Co3Ag2Cu (P3m1)

The starting structure is that of Co (P6_3/mmc), with 1/6 of the Co replaced by Cu and 1/3 of the Co replaced by Ag in one ordered arrangement.

We optimised the atoms and lattice with plane-wave PBE in VASP, keeping the symmetry. For comparison we relaxed it with the machine-learned potential MACE-MPA-0.

Computing times, on virtual CPUs of a shared server
Method | k-points | One run
PBE (VASP) | 14×14×1 | 4.3 min on 8 CPUs
MACE-MPA-0 | n/a | under 1 s on 1 CPU
One run is the wall time to compute the 12-atom cell from scratch, at fixed geometry with those k-points, plus any analysis of its bands, orbitals and charges, which differs between methods.

The density of states is a broadened average over interpolated bands, and can be 20% or more from the value at the Fermi level itself. The spins were started parallel, and another order may lie lower.

Property | PBE | MACE-MPA-0
Formation energy (eV/atom) | 0.261 | 0.275
Spin moment per atom (μB) | 0.81 | n/a
Volume per atom (Å³) | 13.51 | 13.70
Bulk modulus (GPa) | n/a | 127
Density of states within 0.4 eV of E_F (states/eV per atom) | 0.82 | n/a

It has no band gap in PBE, and the states at the Fermi level are mainly Co d.

At 0 K, MACE-MPA-0 finds no imaginary vibration at the zone centre. In PBE it is unstable against its elements.

Trigonal, P3m1 (No. 156), with a = 2.672 Å, c = 26.215 Å
Co 1b (1/3, 2/3, 0.0354), 1b (1/3, 2/3, 0.3892), 1c (2/3, 1/3, 0.4592), 1c (2/3, 1/3, 0.6371), 1b (1/3, 2/3, 0.7089), 1c (2/3, 1/3, 0.7810)
Cu 1b (1/3, 2/3, 0.2118), 1b (1/3, 2/3, 0.8582)
Ag 1c (2/3, 1/3, 0.1235), 1c (2/3, 1/3, 0.3001), 1b (1/3, 2/3, 0.5484), 1c (2/3, 1/3, 0.9472)